Crystal record: Y3AsS2 (P-3m1)

This crystal was modelled from Sc3AsS2 (P-3m1) by replacing Sc by Y.

r2SCAN: meta-GGA DFT, gave the structure
PBEsol: plane-wave DFT, relaxed for itself

Computing times, on virtual CPUs of a shared Intel Xeon server
Method | k-points | One run
r2SCAN | 12×12×4 | 62 s on 1 CPU
PBEsol | 12×12×4 | 30 s on 1 CPU
r2SCAN+SOC | 12×12×4 | 1.8 min on 2 CPUs
HSE06 | 10×10×3 | 71 s on 4 CPUs
One run is the wall time to compute the 6-atom cell from scratch, at fixed geometry with those k-points, plus any analysis of its bands, orbitals and charges, which differs between methods.

The formation energy's elemental references include the S8 molecule. The plasma energy is the unscreened one, from the bands' slopes on the Fermi surface, which was sampled on a fine grid of its own, and not on the k-mesh. It is not the plasmon's energy, which is shifted by transitions between bands. Among metals that have been measured, Drude fits to optical data mostly come within 10% of such values for simple and noble metals. They are up to about 40% lower for transition metals and their compounds, and lower still for strongly correlated ones. The mean over directions is a root mean square. The resistivity is only the part that phonons cause in a perfect, ordered crystal, by the Boltzmann equation with harmonic phonons and no thermal expansion. In tests, half of 74 compounds measured 1.1 to 2 times r2SCAN's value, or 1.2 to 2.1 times PBEsol's, in part from their defects. A quarter measured more, carbides often several times as much, and a few about a third less than was computed. The mean over directions is the inverse of the mean conductivity, and is near a polycrystal's value.

data_Y3AsS2
_symmetry_space_group_name_H-M 'P-3m1'
_symmetry_Int_Tables_number 164
_cell_length_a 3.992
_cell_length_b 3.992
_cell_length_c 9.694
_cell_angle_alpha 90
_cell_angle_beta 90
_cell_angle_gamma 120
loop_
_atom_site_label
_atom_site_fract_x
_atom_site_fract_y
_atom_site_fract_z
S1 0.6667 0.3333 0.1615
Y1 0 0 0
Y2 0.3333 0.6667 0.3291
As1 0 0 0.5

At 0 K, r2SCAN finds no imaginary vibration in a supercell of 192 atoms.

Formation energy (eV/atom): r2SCAN gives −2.165, PBEsol gives −1.981
Volume per atom (Å³): r2SCAN gives 22.30, PBEsol gives 21.48
Resistivity from phonons at 300 K (mean over directions), in μΩ cm: r2SCAN gives 26.3, PBEsol gives 23.3
Drude plasma energy (mean over directions), in eV: r2SCAN gives 4.91, PBEsol gives 4.90

It has no band gap in r2SCAN, and the states at the Fermi level are mainly Y d. It has none in HSE06 either.